Relaxed structures: SrMgZn2F8

In SrMgZn2F8, a fraction x of the F atoms was replaced by H. Every composition used one cell of 12 atoms with 8 of these sites, and the atoms and the lattice relaxed.

SrMgZn2HF7 (Amm2), unstable to distortion according to a learned potential, relaxed in PBEsol:
{"group": "Amm2", "cell": {"a": 6.507, "b": 6.801, "c": 6.923}, "sites": [["F", "2a", 0, 0, 0.3111], ["F", "2b", 0.5, 0, 0.3116], ["F", "2b", 0.5, 0, 0.7112], ["F", "8f", 0.2843, 0.2057, 0.007], ["H", "2a", 0, 0, 0.6317], ["Mg", "2b", 0.5, 0, 0.0149], ["Sr", "2a", 0, 0, 0.9739], ["Zn", "4c", 0.2556, 0, 0.5088]]}

SrMgZn2HF7 (Amm2), unstable to distortion according to a learned potential, relaxed in r2SCAN:
{"group": "Amm2", "cell": {"a": 6.521, "b": 6.776, "c": 6.925}, "sites": [["F", "2a", 0, 0, 0.3125], ["F", "2b", 0.5, 0, 0.3097], ["F", "2b", 0.5, 0, 0.7119], ["F", "8f", 0.2864, 0.2064, 0.007], ["H", "2a", 0, 0, 0.6337], ["Mg", "2b", 0.5, 0, 0.0141], ["Sr", "2a", 0, 0, 0.9741], ["Zn", "4c", 0.2567, 0, 0.5081]]}

SrMgZn2H4F4 (Cmmm), unstable to distortion according to a learned potential, relaxed in PBEsol:
{"group": "Cmmm", "cell": {"a": 5.535, "b": 7.032, "c": 7.326}, "sites": [["F", "4i", 0, 0.3277, 0], ["F", "4j", 0, 0.2765, 0.5], ["H", "8o", 0.2138, 0, 0.2818], ["Mg", "2d", 0, 0, 0.5], ["Sr", "2a", 0, 0, 0], ["Zn", "4l", 0, 0.5, 0.2759]]}

SrMgZn2H4F4 (Cmmm), unstable to distortion according to a learned potential, relaxed in r2SCAN:
{"group": "Cmmm", "cell": {"a": 5.597, "b": 7.06, "c": 7.269}, "sites": [["F", "4i", 0, 0.3284, 0], ["F", "4j", 0, 0.2749, 0.5], ["H", "8o", 0.2172, 0, 0.2842], ["Mg", "2d", 0, 0, 0.5], ["Sr", "2a", 0, 0, 0], ["Zn", "4l", 0, 0.5, 0.2762]]}

SrMgZn2H7F (Amm2), unstable to distortion according to a learned potential, relaxed in PBEsol:
{"group": "Amm2", "cell": {"a": 6.403, "b": 5.823, "c": 6.985}, "sites": [["F", "2b", 0.5, 0, 0.7622], ["H", "2a", 0, 0, 0.2961], ["H", "2a", 0, 0, 0.6052], ["H", "2b", 0.5, 0, 0.3251], ["H", "8f", 0.2772, 0.2287, 0.0289], ["Mg", "2b", 0.5, 0, 0.0343], ["Sr", "2a", 0, 0, 0.9259], ["Zn", "4c", 0.2497, 0, 0.4678]]}

SrMgZn2H7F (Amm2), unstable to distortion according to a learned potential, relaxed in r2SCAN:
{"group": "Amm2", "cell": {"a": 6.521, "b": 5.848, "c": 6.972}, "sites": [["F", "2b", 0.5, 0, 0.7554], ["H", "2a", 0, 0, 0.3033], ["H", "2a", 0, 0, 0.6142], ["H", "2b", 0.5, 0, 0.3191], ["H", "8f", 0.2813, 0.2277, 0.0227], ["Mg", "2b", 0.5, 0, 0.028], ["Sr", "2a", 0, 0, 0.9406], ["Zn", "4c", 0.2544, 0, 0.4744]]}

SrMgZn2H8 (Cmmm), unstable to distortion according to a learned potential, relaxed in PBEsol (doubtful: two programs disagree under PBEsol):
{"group": "Cmmm", "cell": {"a": 5.796, "b": 6.701, "c": 6.655}, "sites": [["H", "4i", 0, 0.3474, 0], ["H", "4j", 0, 0.3078, 0.5], ["H", "8o", 0.2184, 0, 0.2856], ["Mg", "2d", 0, 0, 0.5], ["Sr", "2a", 0, 0, 0], ["Zn", "4l", 0, 0.5, 0.2781]]}

SrMgZn2H8 (Cmmm), unstable to distortion according to a learned potential, relaxed in r2SCAN (doubtful: two programs disagree under PBEsol):
{"group": "Cmmm", "cell": {"a": 5.82, "b": 6.78, "c": 6.69}, "sites": [["H", "4i", 0, 0.3448, 0], ["H", "4j", 0, 0.3054, 0.5], ["H", "8o", 0.2189, 0, 0.2878], ["Mg", "2d", 0, 0, 0.5], ["Sr", "2a", 0, 0, 0], ["Zn", "4l", 0, 0.5, 0.2804]]}
